Relaxed structures: MgCuIn4

In MgCuIn4, one Cu atom in 4 was replaced by Ag or Au. All runs used one cell of 24 atoms, in which the atoms and the lattice relaxed.

MgCuIn4 (I4/mcm), relaxed in r2SCAN:
{"group": "I4/mcm", "cell": {"a": 6.918, "c": 11.124}, "sites": [["Cu", "4a", 0, 0, 0.25], ["In", "16l", 0.1564, 0.3436, 0.1403], ["Mg", "4c", 0, 0, 0]]}

MgCuIn4 (I4/mcm), relaxed in PBEsol:
{"group": "I4/mcm", "cell": {"a": 6.861, "c": 11.081}, "sites": [["Cu", "4a", 0, 0, 0.25], ["In", "16l", 0.1566, 0.3434, 0.14], ["Mg", "4c", 0, 0, 0]]}

Ag substituting for Cu in MgCuIn4 (I4/mcm), 1 in 4, relaxed in r2SCAN:
{"group": "P422", "cell": {"a": 6.963, "c": 11.167}, "sites": [["Ag", "1b", 0, 0, 0.5], ["Cu", "1a", 0, 0, 0], ["Cu", "1c", 0.5, 0.5, 0], ["Cu", "1d", 0.5, 0.5, 0.5], ["In", "8p", 0.1562, 0.3438, 0.8915], ["In", "8p", 0.1608, 0.3516, 0.6121], ["Mg", "2g", 0, 0, 0.2469], ["Mg", "2h", 0.5, 0.5, 0.2463]]}

Ag substituting for Cu in MgCuIn4 (I4/mcm), 1 in 4, relaxed in PBEsol:
{"group": "P422", "cell": {"a": 6.905, "c": 11.118}, "sites": [["Ag", "1b", 0, 0, 0.5], ["Cu", "1a", 0, 0, 0], ["Cu", "1c", 0.5, 0.5, 0], ["Cu", "1d", 0.5, 0.5, 0.5], ["In", "8p", 0.1562, 0.3435, 0.8912], ["In", "8p", 0.1608, 0.3512, 0.6123], ["Mg", "2g", 0, 0, 0.2471], ["Mg", "2h", 0.5, 0.5, 0.2462]]}

Au substituting for Cu in MgCuIn4 (I4/mcm), 1 in 4, relaxed in r2SCAN:
{"group": "P422", "cell": {"a": 6.96, "c": 11.132}, "sites": [["Au", "1b", 0, 0, 0.5], ["Cu", "1a", 0, 0, 0], ["Cu", "1c", 0.5, 0.5, 0], ["Cu", "1d", 0.5, 0.5, 0.5], ["In", "8p", 0.1556, 0.3431, 0.8912], ["In", "8p", 0.1596, 0.3529, 0.6117], ["Mg", "2g", 0, 0, 0.2492], ["Mg", "2h", 0.5, 0.5, 0.2466]]}

Au substituting for Cu in MgCuIn4 (I4/mcm), 1 in 4, relaxed in PBEsol:
{"group": "P422", "cell": {"a": 6.902, "c": 11.095}, "sites": [["Au", "1b", 0, 0, 0.5], ["Cu", "1a", 0, 0, 0], ["Cu", "1c", 0.5, 0.5, 0], ["Cu", "1d", 0.5, 0.5, 0.5], ["In", "8p", 0.156, 0.3427, 0.8909], ["In", "8p", 0.1598, 0.3524, 0.612], ["Mg", "2g", 0, 0, 0.2491], ["Mg", "2h", 0.5, 0.5, 0.2465]]}
